Mo4Pt (R-3m)

This crystal was modelled from V4Pt (R-3m) by replacing V by Mo.

Structure relaxed by r2SCAN in our DFT code. Relaxed separately: PBEsol (our DFT code).

Computing times, on virtual CPUs of a shared AMD EPYC server
Method | k-points | One run
r2SCAN (our DFT code) | 11×11×11 | 55 s on 1 CPU
PBEsol (our DFT code) | 11×11×11 | 28 s on 1 CPU
v2-sregTM (VASP) | 11×11×11 | not given
r2SCAN+SOC (our DFT code) | 11×11×11 | 61 s on 2 CPUs
HSE06 (our DFT code) | 9×9×9 | 46 s on 6 CPUs
One run is the wall time to compute the 5-atom cell from scratch, at fixed geometry with those k-points, plus any analysis of its bands, orbitals and charges, which differs between methods.

The plasma energy is the unscreened one, from the bands' slopes on the Fermi surface, which was sampled on a fine grid of its own, and not on the k-mesh. It is not the plasmon's energy, which is shifted by transitions between bands. Among metals that have been measured, Drude fits to optical data mostly come within 10% of such values for simple and noble metals. They are up to about 40% lower for transition metals and their compounds, and lower still for strongly correlated ones. The mean over directions is a root mean square. Spin-orbit coupling can matter with Pt: in tests on metals with 5d elements, it lowered the plasma energy by 5% typically and 17% at most. The resistivity is only the part that phonons cause in a perfect, ordered crystal, by the Boltzmann equation with harmonic phonons and no thermal expansion. In tests, half of 74 compounds measured 1.1 to 2 times r2SCAN's value, or 1.2 to 2.1 times PBEsol's, in part from their defects. A quarter measured more, carbides often several times as much, and a few about a third less than was computed. Spin-orbit coupling is left out, and can matter with Pt: in tests with Ta, W, Re, Ir and Pt, leaving it out put the resistivity 4 to 36% low. The mean over directions is the inverse of the mean conductivity, and is near a polycrystal's value.

The crystal is trigonal (R-3m). Its primitive cell in POSCAR format:
Mo4Pt
1.0
2.2345 1.2901 4.5129
-2.2345 1.2901 4.5129
0 -2.5802 4.5129
Mo Pt
4 1
Direct
0.2098 0.2098 0.2098
0.7902 0.7902 0.7902
0.4097 0.4097 0.4097
0.5903 0.5903 0.5903
0 0 0

Formation energy (eV/atom): r2SCAN gives 0.033, PBEsol gives 0.035
Volume per atom (Å³): r2SCAN gives 15.61, PBEsol gives 15.32
Resistivity from phonons at 300 K (mean over directions), in μΩ cm: r2SCAN gives 26.9, PBEsol gives 29.8
Drude plasma energy (mean over directions), in eV: r2SCAN gives 4.88, PBEsol gives 4.83

It has no band gap in r2SCAN, and the states at the Fermi level are mainly Mo d. It has none in HSE06 either.

At 0 K, r2SCAN finds no imaginary vibration in a supercell of 320 atoms. In r2SCAN it is unstable against its elements.